Relaxed structures: CdHgZn2Se4

One point defect at a time was put into CdHgZn2Se4: Se vacancy (next to 1 Hg and 3 Zn); Hg vacancy; Cd-on-Hg antisite. The perfect cell has 32 atoms. Its lattice was held, and the atoms relaxed.

A neutral Se vacancy (next to 1 Hg and 3 Zn) in CdHgZn2Se4 (P1), 32-atom cell, relaxed in r2SCAN:
31
Lattice="-5.7311 -2.0832 -7.1075 -6.9875 6.2496 -0.0146 1.2564 8.3328 -7.0929" pbc="T T T"
Se -10.624 10.393 -12.806
Zn -8.308 10.926 -12.767
Hg -6.947 8.108 -11.208
Hg -4.803 4.272 -10.3
Se -4.338 6.615 -9.45
Se -4.354 10.08 -9.464
Se -11.23 8.204 -9.315
Zn -8.826 4.226 -8.958
Zn -1.992 6.264 -8.939
Zn -9.077 8.338 -8.301
Se -8.272 2.108 -7.663
Se -1.278 8.319 -7.61
Se -8.269 6.22 -7.474
Se -8.28 10.488 -7.539
Cd -5.575 6.338 -7.179
Cd -5.575 10.465 -7.231
Cd -5.661 -1.994 -6.977
Cd -5.638 1.996 -7.039
Se -4.879 4.214 -5.805
Se -4.836 8.41 -5.704
Se -5.055 0.019 -5.488
Zn -2.468 8.009 -5.498
Zn -2.488 4.212 -5.29
Zn -9.634 6.247 -5.305
Se -2.04 2.1 -4.007
Se -8.894 4.215 -4.01
Se -1.82 6.225 -3.977
Hg -6.466 8.115 -3.636
Hg -6.18 3.998 -3.48
Se -5.516 6.201 -2.133
Zn -3.288 2.075 -1.774

A neutral Se vacancy (next to 1 Hg and 3 Zn) in CdHgZn2Se4 (P1), 32-atom cell, relaxed in PBEsol:
31
Lattice="-5.6772 -2.0707 -7.0612 -6.927 6.2116 -0.0101 1.25 8.2821 -7.0508" pbc="T T T"
Se -10.555 10.328 -12.738
Zn -8.245 10.867 -12.692
Hg -6.617 7.922 -11.18
Hg -4.861 4.281 -10.317
Se -4.309 6.585 -9.387
Se -4.343 9.979 -9.445
Se -11.153 8.211 -9.245
Zn -8.749 4.192 -8.875
Zn -1.973 6.212 -8.869
Zn -9.01 8.284 -8.224
Se -8.211 2.074 -7.617
Se -1.267 8.263 -7.574
Se -8.201 10.426 -7.476
Se -8.191 6.175 -7.41
Cd -5.516 10.383 -7.202
Cd -5.51 6.301 -7.112
Cd -5.612 -1.976 -6.953
Cd -5.601 1.982 -6.99
Se -4.853 4.18 -5.754
Se -4.778 8.368 -5.662
Se -5.02 0.015 -5.436
Zn -2.395 8.069 -5.409
Zn -2.471 4.171 -5.258
Zn -9.53 6.211 -5.257
Se -2.006 2.083 -3.975
Se -8.823 4.185 -3.969
Se -1.835 6.186 -3.952
Hg -6.367 8.138 -3.581
Hg -6.146 3.976 -3.443
Se -5.478 6.166 -2.128
Zn -3.271 2.037 -1.78

A neutral Hg vacancy in CdHgZn2Se4 (P1), 32-atom cell, spin-polarized, relaxed in r2SCAN:
31
Lattice="-5.7311 -2.0832 -7.1075 -6.9875 6.2496 -0.0146 1.2564 8.3328 -7.0929" pbc="T T T"
Cd -4.491 6.337 -14.088
Se -10.697 10.364 -12.902
Zn -8.275 10.319 -12.37
Se -7.631 8.332 -11.087
Hg -5.104 4.308 -10.599
Se -4.334 6.522 -9.455
Se -4.327 10.116 -9.483
Se -4.357 2.111 -9.24
Zn -8.879 8.338 -8.983
Zn -8.89 4.154 -8.879
Zn -1.963 6.271 -8.888
Se -8.386 2.061 -7.564
Se -8.392 6.257 -7.586
Se -8.382 10.428 -7.61
Se -1.37 8.34 -7.54
Cd -5.728 10.393 -7.271
Cd -5.737 6.276 -7.243
Cd -5.769 1.986 -6.99
Se -4.962 4.201 -5.787
Se -4.954 8.335 -5.787
Se -5.03 -0.007 -5.466
Zn -9.579 6.232 -5.352
Zn -2.528 4.186 -5.344
Zn -2.523 8.432 -5.277
Se -2.04 2.092 -4.031
Se -8.994 4.149 -4.038
Se -2.019 6.265 -4.013
Hg -6.422 8.359 -3.583
Hg -6.367 4.026 -3.48
Se -5.605 6.233 -2.164
Zn -3.236 2.075 -1.766

A neutral Hg vacancy in CdHgZn2Se4 (P1), 32-atom cell, spin-polarized, relaxed in PBEsol:
31
Lattice="-5.6772 -2.0707 -7.0612 -6.927 6.2116 -0.0101 1.25 8.2821 -7.0508" pbc="T T T"
Cd -4.434 6.309 -13.993
Se -10.599 10.299 -12.819
Zn -8.19 10.255 -12.286
Se -7.524 8.281 -11.008
Hg -5.046 4.289 -10.534
Se -4.299 10.007 -9.458
Se -4.306 6.515 -9.415
Se -4.319 2.105 -9.181
Zn -8.792 8.29 -8.925
Zn -8.803 4.128 -8.817
Zn -1.946 6.237 -8.836
Se -8.304 10.369 -7.563
Se -8.311 2.043 -7.511
Se -8.318 6.222 -7.533
Se -1.351 8.291 -7.493
Cd -5.679 6.24 -7.198
Cd -5.661 10.339 -7.247
Cd -5.711 1.957 -6.94
Se -4.924 4.169 -5.751
Se -4.913 8.292 -5.754
Se -5.01 -0.012 -5.383
Zn -2.5 4.159 -5.31
Zn -9.501 6.193 -5.312
Zn -2.495 8.384 -5.245
Se -2.02 2.077 -4.003
Se -8.909 4.122 -4.006
Se -1.996 6.231 -3.989
Hg -6.356 8.31 -3.551
Hg -6.298 3.994 -3.445
Se -5.562 6.192 -2.148
Zn -3.223 2.06 -1.754

A neutral Cd-on-Hg antisite in CdHgZn2Se4 (P1), 32-atom cell, relaxed in r2SCAN:
32
Lattice="-5.7311 -2.0832 -7.1075 -6.9875 6.2496 -0.0146 1.2564 8.3328 -7.0929" pbc="T T T"
Se -10.675 10.415 -12.867
Zn -8.27 10.405 -12.436
Se -7.738 8.333 -11.121
Hg -5.176 4.168 -10.664
Cd -5.132 8.333 -10.661
Se -4.31 2.085 -9.286
Se -4.32 6.262 -9.288
Se -4.319 10.405 -9.289
Zn -8.897 4.165 -8.878
Zn -1.915 6.249 -8.862
Zn -8.89 8.333 -8.889
Se -8.369 2.082 -7.575
Se -8.37 6.25 -7.576
Se -1.383 8.333 -7.559
Se -8.369 10.416 -7.576
Cd -5.764 2.083 -7.114
Cd -5.765 6.251 -7.107
Cd 1.222 8.33 -7.096
Cd -5.766 10.417 -7.108
Se -4.955 0 -5.754
Se -4.949 4.166 -5.761
Se -4.944 8.335 -5.758
Zn -9.533 6.249 -5.353
Zn -2.543 4.167 -5.336
Zn -2.539 8.343 -5.328
Se -2.046 2.083 -4.021
Se -9.035 4.166 -4.035
Se -2.044 6.25 -4.02
Hg -6.437 4.165 -3.57
Hg -6.435 8.334 -3.571
Se -5.571 6.248 -2.192
Zn -3.171 2.084 -1.77

A neutral Cd-on-Hg antisite in CdHgZn2Se4 (P1), 32-atom cell, relaxed in PBEsol:
32
Lattice="-5.6772 -2.0707 -7.0612 -6.927 6.2116 -0.0101 1.25 8.2821 -7.0508" pbc="T T T"
Se -10.581 10.35 -12.785
Zn -8.186 10.343 -12.355
Se -7.668 8.282 -11.049
Hg -5.118 4.146 -10.596
Cd -5.084 8.283 -10.595
Se -4.275 2.074 -9.227
Se -4.281 6.226 -9.231
Se -4.281 10.34 -9.232
Zn -8.811 4.139 -8.819
Zn -1.887 6.211 -8.809
Zn -8.805 8.283 -8.828
Se -8.294 2.068 -7.524
Se -8.295 6.212 -7.525
Se -1.367 8.282 -7.513
Se -8.294 10.353 -7.526
Cd -5.712 2.069 -7.066
Cd -5.713 6.213 -7.063
Cd 1.215 8.281 -7.053
Cd -5.712 10.353 -7.064
Se -4.913 -0.001 -5.716
Se -4.908 4.142 -5.726
Se -4.904 8.283 -5.722
Zn -2.513 4.142 -5.3
Zn -9.442 6.211 -5.312
Zn -2.51 8.29 -5.293
Se -2.023 2.071 -3.995
Se -8.952 4.14 -4.005
Se -2.023 6.212 -3.994
Hg -6.37 4.137 -3.545
Hg -6.368 8.284 -3.543
Se -5.529 6.209 -2.176
Zn -3.136 2.07 -1.759
